MnPd5Sb (P4/mmm)

MnPd5Sb was derived from MnNi5Sb (P4/mmm) by replacing Ni by Cu, then replacing Cu by Pd.

PBEsol: plane-wave DFT (VASP), gave the structure
HSE06: hybrid DFT (our DFT code), at the PBEsol geometry
MACE-MPA-0: machine-learned potential, relaxed for itself

Computing times, on virtual CPUs of a shared AMD EPYC server
Method | k-points | One run
PBEsol (VASP) | 11×11×5 | not given
r2SCAN (our DFT code) | 11×11×5 | 57 s on 1 CPU
HSE06 (our DFT code) | 9×9×4 | 36 s on 12 CPUs
MACE-MPA-0 | n/a | under 1 s on 1 CPU
PBEsol+DMFT (w2dynamics) | 10×10×6 | not given
One run is the wall time to compute the 7-atom cell from scratch, at fixed geometry with those k-points, plus any analysis of its bands, orbitals and charges, which differs between methods. DMFT's k-points and times are for primitive cells, which can have fewer atoms, and one run covers its bands and all the iterations of its loop.

The formation energy's elemental references include antiferromagnetic fcc Mn. The orbital moments come from the runs for the magnetic anisotropy, which add spin-orbit coupling to each method's collinear density on a finer k-mesh than the one listed (in the first method, 16×16×9), with the spins along the crystal's main axis of symmetry. The element is Mn. Such a moment is a mean over its atoms, is positive along an atom's spin, and counts only what lies near the atom, in a way that differs between programs. In tests, PBEsol's were about right for Ni, but 25 to 40% below the measured ones for Fe and Co. HSE06 tends to make a metal's bands too wide and its moments too large, so a GGA is often nearer to measurement. Bulk MnPd5Sb was computed with parallel spins. At its relaxed geometry under PBEsol, the lower of two antiparallel starts ends about 50 meV per magnetic atom higher, and no other order was tried.

Method | Formation energy (eV/atom) | Spin moment per atom (μB) | Volume per atom (Å³) | Orbital moment of the most magnetic element (μB)
PBEsol | −0.313 | 0.63 | 16.18 | 0.014
HSE06 | n/a | 0.67 | n/a | n/a
MACE-MPA-0 | −0.354 | n/a | 17.09 | n/a

It has no band gap in PBEsol. It has none in HSE06 either. Dynamical mean-field theory (PBEsol+DMFT in w2dynamics; U = 6 eV and J = 0.76 eV on Mn d; U = 5.1 eV and J = 0.7 eV on Pd d; a static U of 2 eV on Sb p) describes the paramagnet at 600 K. Such results depend on U and J, and some true Mott insulators stay metals. The paramagnet is a metal whose carriers scatter off the localised d electrons of Mn, so no mass enhancement is given. It has unscreened d moments of up to 4.2 μB.

At 0 K, PBEsol in our DFT code finds no imaginary vibration at the zone centre.

The crystal is tetragonal (P4/mmm). Its primitive cell in fractional coordinates:
a, b, c = 3.952, 3.952, 7.25 Å; α, β, γ = 90°, 90°, 90°
Mn 0 0 0
Pd 0.5 0.5 0
Pd 0 0.5 0.26
Pd 0 0.5 0.74
Pd 0.5 0 0.26
Pd 0.5 0 0.74
Sb 0.5 0.5 0.5